Relaxed structures: Cs4AuBr3

One point defect at a time was put into Cs4AuBr3: Br-on-Au antisite; Cs interstitial. The perfect cell has 32 atoms. Its lattice was held, and the atoms relaxed.

Cs4AuBr3 (Cmmm), relaxed in vdW-DF3-opt1 (Quantum ESPRESSO):
{"group": "Cmmm", "cell": {"a": 10.103, "b": 14.267, "c": 5.039}, "sites": [["Au", "2c", 0, 0.5, 0.5], ["Br", "2d", 0, 0, 0.5], ["Br", "4e", 0.25, 0.25, 0], ["Cs", "4g", 0.2493, 0.5, 0], ["Cs", "4j", 0, 0.2508, 0.5]]}

Cs4AuBr3 (Cmmm), relaxed in r2SCAN+D3(BJ) (our DFT code):
{"group": "Cmmm", "cell": {"a": 10.258, "b": 14.485, "c": 5.116}, "sites": [["Au", "2c", 0, 0.5, 0.5], ["Br", "2d", 0, 0, 0.5], ["Br", "4e", 0.25, 0.25, 0], ["Cs", "4g", 0.2498, 0.5, 0], ["Cs", "4j", 0, 0.2504, 0.5]]}

A neutral Br-on-Au antisite in Cs4AuBr3 (Cmmm), 32-atom cell, relaxed in HSE06 (our DFT code):
{"group": "Immm", "cell": {"a": 10.446, "b": 14.754, "c": 20.846}, "sites": [["Au", "2b", 0, 0.5, 0.5], ["Au", "4j", 0, 0.5, 0.2501], ["Br", "2a", 0, 0, 0], ["Br", "2c", 0, 0, 0.5], ["Br", "2d", 0, 0.5, 0], ["Br", "4i", 0, 0, 0.2509], ["Br", "16o", 0.2496, 0.2501, 0.1249], ["Cs", "4g", 0, 0.2504, 0], ["Cs", "4h", 0, 0.249, 0.5], ["Cs", "8l", 0, 0.2485, 0.2504], ["Cs", "8m", 0.2465, 0, 0.1251], ["Cs", "8m", 0.2493, 0, 0.3759]]}

A neutral Br-on-Au antisite in Cs4AuBr3 (Cmmm), 32-atom cell, relaxed in PBEsol (our DFT code):
{"group": "Immm", "cell": {"a": 10.167, "b": 14.354, "c": 20.279}, "sites": [["Au", "2b", 0, 0.5, 0.5], ["Au", "4j", 0, 0.5, 0.2503], ["Br", "2a", 0, 0, 0], ["Br", "2c", 0, 0, 0.5], ["Br", "2d", 0, 0.5, 0], ["Br", "4i", 0, 0, 0.2495], ["Br", "16o", 0.2499, 0.25, 0.375], ["Cs", "4g", 0, 0.2501, 0], ["Cs", "4h", 0, 0.2506, 0.5], ["Cs", "8l", 0, 0.2506, 0.25], ["Cs", "8m", 0.2495, 0.5, 0.3751], ["Cs", "8m", 0.2496, 0.5, 0.1254]]}

A neutral Br-on-Au antisite in Cs4AuBr3 (Cmmm), 32-atom cell, relaxed in r2SCAN (our DFT code):
{"group": "Immm", "cell": {"a": 10.351, "b": 14.615, "c": 20.644}, "sites": [["Au", "2b", 0, 0.5, 0.5], ["Au", "4j", 0, 0.5, 0.2503], ["Br", "2a", 0, 0, 0], ["Br", "2c", 0, 0, 0.5], ["Br", "2d", 0, 0.5, 0], ["Br", "4i", 0, 0, 0.2499], ["Br", "16o", 0.25, 0.25, 0.375], ["Cs", "4g", 0, 0.2501, 0], ["Cs", "4h", 0, 0.2502, 0.5], ["Cs", "8l", 0, 0.2501, 0.2501], ["Cs", "8m", 0.2497, 0, 0.1249], ["Cs", "8m", 0.2499, 0.5, 0.1251]]}

A neutral Br-on-Au antisite in Cs4AuBr3 (Cmmm), 32-atom cell, relaxed in vdW-DF3-opt1 (Quantum ESPRESSO):
{"group": "Immm", "cell": {"a": 10.103, "b": 14.267, "c": 20.158}, "sites": [["Au", "2b", 0, 0.5, 0.5], ["Au", "4j", 0, 0.5, 0.2502], ["Br", "2a", 0, 0, 0], ["Br", "2c", 0, 0, 0.5], ["Br", "2d", 0, 0.5, 0], ["Br", "4i", 0, 0, 0.2494], ["Br", "16o", 0.2499, 0.25, 0.375], ["Cs", "4g", 0, 0.25, 0], ["Cs", "4h", 0, 0.2507, 0.5], ["Cs", "8l", 0, 0.2507, 0.25], ["Cs", "8m", 0.2491, 0.5, 0.3751], ["Cs", "8m", 0.2495, 0.5, 0.1255]]}

A neutral Br-on-Au antisite in Cs4AuBr3 (Cmmm), 32-atom cell, relaxed in r2SCAN+D3(BJ) (our DFT code):
{"group": "Immm", "cell": {"a": 10.258, "b": 14.485, "c": 20.463}, "sites": [["Au", "2b", 0, 0.5, 0.5], ["Au", "4j", 0, 0.5, 0.2503], ["Br", "2a", 0, 0, 0], ["Br", "2c", 0, 0, 0.5], ["Br", "2d", 0, 0.5, 0], ["Br", "4i", 0, 0, 0.2497], ["Br", "16o", 0.2499, 0.2501, 0.375], ["Cs", "4g", 0, 0.25, 0], ["Cs", "4h", 0, 0.2504, 0.5], ["Cs", "8l", 0, 0.2503, 0.25], ["Cs", "8m", 0.2498, 0.5, 0.1253], ["Cs", "8m", 0.2498, 0.5, 0.3751]]}

A neutral Cs interstitial in Cs4AuBr3 (Cmmm), 32-atom cell, spin-polarized, relaxed in HSE06 (our DFT code):
33
Lattice="-10.4456 0 0 5.2228 -7.3768 10.4229 -5.2228 7.3768 10.4229" pbc="T T T"
Au -5.223 0.142 2.699
Br 0 -0.053 2.796
Br -7.744 -3.549 5.136
Br -2.705 -3.55 5.134
Cs -7.803 0.143 5.282
Cs -2.644 0.143 5.28
Br -12.964 3.827 5.446
Br -7.927 3.828 5.446
Cs -0.003 -3.312 7.298
Cs -5.224 -3.707 7.779
Au -5.222 -0.027 7.88
Br -10.446 0.133 7.905
Cs -5.223 3.612 7.891
Cs -10.446 3.798 8.073
Cs 0.002 -5.275 10.504
Br -7.581 -3.587 10.503
Br -2.862 -3.589 10.498
Cs -7.835 -0.009 10.502
Cs -2.61 -0.01 10.502
Br -7.685 3.552 10.502
Br -2.761 3.553 10.502
Cs -13.345 7.061 10.501
Cs -7.545 7.059 10.501
Cs -10.447 3.798 12.931
Au -5.222 -0.026 13.123
Br -10.444 0.133 13.099
Cs -5.223 3.613 13.113
Cs -5.221 -3.707 13.223
Cs 0.001 -3.312 13.709
Cs -7.801 0.143 15.722
Cs -2.644 0.143 15.723
Br 0.001 -0.054 18.205
Au -5.223 0.143 18.307

A neutral Cs interstitial in Cs4AuBr3 (Cmmm), 32-atom cell, spin-polarized, relaxed in r2SCAN (our DFT code):
33
Lattice="-10.3509 0 0 5.1755 -7.3076 10.3222 -5.1755 7.3076 10.3222" pbc="T T T"
Au -5.177 0.136 2.714
Br 0 -0.069 2.811
Br -7.668 -3.509 5.092
Br -2.684 -3.509 5.089
Cs -7.709 0.141 5.263
Cs -2.643 0.141 5.261
Br -12.842 3.798 5.387
Br -7.861 3.799 5.389
Cs -0.003 -3.279 7.295
Cs -5.175 -3.674 7.69
Au -5.175 -0.052 7.827
Br -10.352 0.168 7.848
Cs -5.175 3.546 7.787
Cs -10.352 3.798 8.006
Cs 0.003 -5.302 10.402
Br -7.518 -3.573 10.4
Br -2.827 -3.571 10.398
Cs -7.735 -0.008 10.4
Cs -2.617 -0.006 10.4
Br -7.604 3.53 10.4
Br -2.748 3.532 10.4
Cs -13.247 7.029 10.4
Cs -7.453 7.025 10.399
Cs -10.352 3.799 12.795
Au -5.175 -0.051 12.974
Br -10.352 0.169 12.954
Cs -5.176 3.547 13.013
Cs -5.174 -3.673 13.109
Cs -0.001 -3.278 13.508
Cs -7.707 0.141 15.539
Cs -2.644 0.142 15.54
Br 0.001 -0.07 17.988
Au -5.176 0.135 18.09

A neutral Cs interstitial in Cs4AuBr3 (Cmmm), 32-atom cell, spin-polarized, relaxed in r2SCAN+D3(BJ) (our DFT code):
33
Lattice="-10.2577 0 0 5.1289 -7.2425 10.2314 -5.1289 7.2425 10.2314" pbc="T T T"
Au -5.129 0.137 2.71
Br 0 -0.082 2.806
Br -7.594 -3.473 5.045
Br -2.664 -3.473 5.045
Cs -7.638 0.145 5.232
Cs -2.62 0.145 5.231
Br -12.722 3.77 5.341
Br -7.794 3.77 5.342
Cs -0.001 -3.243 7.247
Cs -5.129 -3.656 7.617
Cs -5.129 3.501 7.709
Au -5.129 -0.067 7.767
Br -10.258 0.185 7.787
Cs -10.258 3.78 7.946
Cs 0.001 -5.268 10.31
Br -7.446 -3.546 10.308
Br -2.81 -3.546 10.308
Cs -7.663 -0.011 10.309
Cs -2.595 -0.011 10.309
Br -7.53 3.501 10.309
Br -2.728 3.502 10.309
Cs -13.14 6.976 10.309
Cs -7.374 6.975 10.308
Cs -10.258 3.78 12.672
Br -10.258 0.184 12.831
Au -5.129 -0.067 12.851
Cs -5.129 3.502 12.909
Cs -5.128 -3.656 13
Cs -0.001 -3.243 13.373
Cs -7.637 0.145 15.386
Cs -2.621 0.145 15.386
Br 0.001 -0.082 17.811
Au -5.129 0.137 17.909
